Relaxed structures: In4PAs3

One point defect at a time was put into In4PAs3: P vacancy; In vacancy (site 4 of 4); In interstitial. The perfect cell has 32 atoms. Its lattice was held, and the atoms relaxed.

A neutral P vacancy in In4PAs3 (Cmm2), 32-atom cell, relaxed in PBE:
31
Lattice="0 -8.6649 -4.3396 6.1265 0 -8.6791 6.1265 0 8.6791" pbc="T T T"
In 7.572 -8.644 -8.668
P 6.125 -6.485 -8.665
As 6.074 -2.167 -8.689
In 7.627 -4.333 -8.596
As 9.218 -8.622 -6.566
In 4.583 -6.548 -6.577
In 4.598 -2.094 -6.428
As 6.123 -6.514 -4.36
In 1.749 -4.756 -4.315
In 7.646 -4.298 -4.345
P 6.137 -2.155 -4.332
In 10.946 -2.034 -2.431
As 2.924 -0.023 -2.33
As 9.265 -4.22 -2.215
In 4.609 -2.083 -2.227
As 3.068 -8.624 -2.118
In 4.638 -6.469 -2.117
In 10.671 -6.483 -2.058
As 3.074 -4.282 -2.099
In 7.64 -4.369 -0.065
P 6.136 -6.522 -0.011
As 6.13 -2.152 0.004
In 1.607 -0.084 -0.016
In 7.742 -0.014 0.006
In 4.59 -6.413 2.069
As 9.195 -4.314 2.129
As 3.157 -4.175 2.222
As 9.068 -0.006 2.32
In 4.826 -1.991 2.381
In 7.152 -0.318 4.307
As 6.033 -6.616 4.356

A neutral In vacancy (site 4 of 4) in In4PAs3 (Cmm2), 32-atom cell, relaxed in PBE:
{"group": "C2", "cell": {"a": 17.358, "b": 12.253, "c": 9.691, "beta": 116.6}, "sites": [["As", "2b", 0, 0, 0.5], ["As", "2b", 0, 0.498, 0.5], ["As", "4c", 0.1046, 0.0155, 0.0003], ["As", "4c", 0.1246, 0.4981, 0.0005], ["As", "4c", 0.1883, 0.751, 0.7541], ["As", "4c", 0.1885, 0.2505, 0.7538], ["As", "4c", 0.2491, 0.9989, 0.4989], ["In", "2a", 0, 0.6311, 0], ["In", "4c", 0.0556, 0.3667, 0.751], ["In", "4c", 0.0619, 0.8789, 0.7606], ["In", "4c", 0.1223, 0.1325, 0.4904], ["In", "4c", 0.1246, 0.628, 0.4968], ["In", "4c", 0.1802, 0.3671, 0.2511], ["In", "4c", 0.1815, 0.8779, 0.238], ["In", "4c", 0.2429, 0.1151, 0.9998], ["P", "4c", 0.0585, 0.2383, 0.2332], ["P", "4c", 0.0623, 0.7508, 0.2496]]}

A neutral In interstitial in In4PAs3 (Cmm2), 32-atom cell, relaxed in PBE:
33
Lattice="0 -8.6649 -4.3396 6.1265 0 -8.6791 6.1265 0 8.6791" pbc="T T T"
P 6.146 -6.492 -8.682
In 7.621 -4.361 -8.659
As 6.116 -2.167 -8.679
In 7.637 -8.591 -8.647
In 4.591 -6.491 -6.624
As 9.188 -4.343 -6.503
In 4.812 -2.164 -6.224
In 1.573 -4.36 -4.367
In 7.49 -8.372 -4.332
As 5.96 -6.259 -4.341
In 7.703 -4.243 -4.3
P 6.258 -2.107 -4.149
In 10.941 -2.181 -2.454
As 9.216 -8.66 -2.176
In 4.608 -2.161 -2.162
As 3.059 -0.002 -2.221
As 9.188 -0.027 -2.156
In 4.506 -6.512 -2.12
In 10.788 -6.504 -2.123
As 3.035 -4.31 -2.146
As 9.217 -4.344 -2.125
P 5.969 -6.716 0.002
In 7.422 -4.637 -0.006
As 6.142 -2.157 -0.001
In 9.191 -2.185 0
In 1.564 -0.013 -0.02
As 9.191 -4.321 2.118
In 4.588 -6.527 2.188
In 4.61 -2.184 2.161
As 3.031 -0.04 2.19
P 6.259 -2.214 4.148
As 6.147 -6.506 4.342
In 7.634 -0.036 4.295
